Relaxed structures: AgGe2Te3

The Ge and Ag atoms of AgGe2Te3 were arranged in different patterns on the sites that they share. All patterns used one cell of 12 atoms with 6 of these sites, and the atoms and the lattice relaxed.

AgGe2Te3 (C2/m), Immm order, relaxed in r2SCAN (VASP):
{"group": "C2/m", "cell": {"a": 7.175, "b": 12.562, "c": 4.177, "beta": 125.39}, "sites": [["Ag", "2a", 0, 0, 0], ["Ge", "4g", 0, 0.3304, 0], ["Te", "2d", 0, 0.5, 0.5], ["Te", "4h", 0, 0.1699, 0.5]]}

AgGe2Te3 (C2/m), Immm order, relaxed in PBEsol (GPAW):
{"group": "C2/m", "cell": {"a": 7.091, "b": 12.288, "c": 4.138, "beta": 125.44}, "sites": [["Ag", "2a", 0, 0, 0], ["Ge", "4g", 0, 0.3306, 0], ["Te", "2d", 0, 0.5, 0.5], ["Te", "4h", 0, 0.1672, 0.5]]}

AgGe2Te3 (C2/c), relaxed in PBEsol (GPAW):
{"group": "C2/c", "cell": {"a": 7.11, "b": 12.325, "c": 7.128, "beta": 109.71}, "sites": [["Ag", "4e", 0, 0.413, 0.75], ["Ge", "4e", 0, 0.0822, 0.75], ["Ge", "4e", 0, 0.2437, 0.25], ["Te", "4c", 0.25, 0.25, 0], ["Te", "8f", 0.2474, 0.4178, 0.497]]}

AgGe2Te3 (C2/m), C2/m order, relaxed in PBEsol (GPAW):
{"group": "C2/m", "cell": {"a": 7.101, "b": 12.341, "c": 7.113, "beta": 109.41}, "sites": [["Ag", "4h", 0, 0.3316, 0.5], ["Ge", "2b", 0, 0.5, 0], ["Ge", "2c", 0, 0, 0.5], ["Ge", "4g", 0, 0.1609, 0], ["Te", "4i", 0.2477, 0.5, 0.7474], ["Te", "8j", 0.2491, 0.3334, 0.2503]]}
